Relaxed structures: AlIn

In AlIn, one In atom in 16 was replaced by Si, Zn or Ga. All runs used one cell of 32 atoms, in which the atoms and the lattice relaxed.

AlIn (R-3m), relaxed in PBE (GPAW):
{"group": "R-3m", "cell": {"a": 3.179, "c": 15.0}, "sites": [["Al", "3b", 0, 0, 0.5], ["In", "3a", 0, 0, 0]]}

Si substituting for In in AlIn (R-3m), 1 in 16, relaxed in PBE (GPAW) (doubtful):
{"group": "R-3m", "cell": {"a": 12.603, "c": 15.005}, "sites": [["Al", "3b", 0, 0, 0.5], ["Al", "9d", 0, 0.5, 0.5], ["Al", "18g", 0, 0.2509, 0.5], ["Al", "18h", 0.0788, 0.1576, 0.1618], ["In", "9e", 0, 0.5, 0], ["In", "18f", 0, 0.2464, 0], ["In", "18h", 0.0836, 0.1671, 0.6675], ["Si", "3a", 0, 0, 0]]}

Zn substituting for In in AlIn (R-3m), 1 in 16, relaxed in PBE (GPAW) (doubtful):
{"group": "R-3m", "cell": {"a": 12.722, "c": 14.744}, "sites": [["Al", "3b", 0, 0, 0.5], ["Al", "9d", 0, 0.5, 0.5], ["Al", "18g", 0, 0.2658, 0.5], ["Al", "18h", 0.0773, 0.1545, 0.169], ["In", "9e", 0, 0.5, 0], ["In", "18f", 0, 0.2403, 0], ["In", "18h", 0.0853, 0.1707, 0.6591], ["Zn", "3a", 0, 0, 0]]}

Ga substituting for In in AlIn (R-3m), 1 in 16, relaxed in PBE (GPAW) (doubtful):
{"group": "R-3m", "cell": {"a": 12.657, "c": 14.905}, "sites": [["Al", "3b", 0, 0, 0.5], ["Al", "9d", 0, 0.5, 0.5], ["Al", "18g", 0, 0.2554, 0.5], ["Al", "18h", 0.0794, 0.1588, 0.1656], ["Ga", "3a", 0, 0, 0], ["In", "9e", 0, 0.5, 0], ["In", "18f", 0, 0.2455, 0], ["In", "18h", 0.0841, 0.1683, 0.6641]]}
